Crystal record: Li4Co3TeO8 (R-3m)

The starting structure is Materials Project mp-772478.

VASP relaxed the atoms and the lattice in PBE+U, with PBE PAW potentials (Li_sv, O, Co, Te), a 520 eV cutoff, Gaussian smearing of 0.05 eV, U = 3.32 eV on Co d and 5×5×5 k-points along the computed cell's own vectors. r2SCAN was run once at that geometry, with no U, from the same starting spins. The spins are collinear and spin–orbit coupling is left out, so no moment has an orbital part. An atom's moment is the part within a sphere round it, so the atoms' moments needn't add up to the cell's. In a test, such moments on V to Ni lay typically 0.2 to 0.4 μB from measured ordered moments. In a test, a search of spin orders like the one below ended with antiparallel spins for three in four known antiferromagnets, and with parallel ones for seven in eight ferromagnets.

Computing times, on virtual CPUs of a shared Intel Xeon server
Method | k-points | Work | Runs | Total CPU time
PBE+U (VASP) | 5×5×5 | 1 cell of 16 atoms, relaxed | 20 | 8 h
r2SCAN (VASP) | 5×5×5 | 1 cell of 16 atoms, fixed geometry | 1 | 18 min
A total includes any relaxation, mostly from another method's geometry, and further runs for band edges, spin states, other properties or references, whose cells and meshes can differ.

The PBE+U formation energy is against the pure elements, each relaxed by the same method but with no U on Co. It includes the fitted corrections of Wang et al. (2021) that the Materials Project uses: −0.687 eV for each O and −1.638 eV for each Co. In a test on known compounds, such values lay typically 0.05 eV per atom from measured enthalpies, and over 0.18 in one case of ten. It doesn't show whether the crystal is stable against other compounds.

The crystal is trigonal, R-3m (No. 166, hexagonal axes), with a = 6.105 Å, c = 14.533 Å. These and the sites are of the conventional cell, and the computed one has 16 atoms.

Element | Site | Position | Spin moment in PBE+U (μB) | Spin moment in r2SCAN (μB)
Li | 3b | 0, 0, 1/2 | 0.00 | 0.00
Li | 9d | 0, 1/2, 1/2 | 0.00 | 0.00
O | 6c | 0, 0, 0.2622 | 0.17 | 0.22
O | 18h | 0.1518, 0.3036, 0.0784 | 0.07 | 0.08
Co | 9e | 0, 1/2, 0 | 2.70 | 2.66
Te | 3a | 0, 0, 0 | −0.01 | −0.02

Net spin moment of the 16-atom cell: PBE+U gives 9.00 μB, r2SCAN gives 9.00 μB
Formation energy: PBE+U gives −1.776 eV/atom
Volume: PBE+U gives 9.77 Å³ per atom

In PBE+U the state given has parallel spins, and a gap at the computed k-points. Its spins started with sizes of 4 μB on Co. The crystal was first relaxed from a start with parallel spins, and one other pattern of signs was then tried at that geometry. The first state is the one given. The other had antiparallel spins that don't cancel, with a net moment of 3.00 μB for this cell, and lay 5 meV per atom of Co above it. So small a difference leaves the true order open. The same was done from low starting moments on Co, which ended 103 meV per atom higher, with up to 1.0 μB on Co. The relaxation kept the symmetry of the atoms and their starting spins. Any distortions of under 0.02 Å were then averaged out.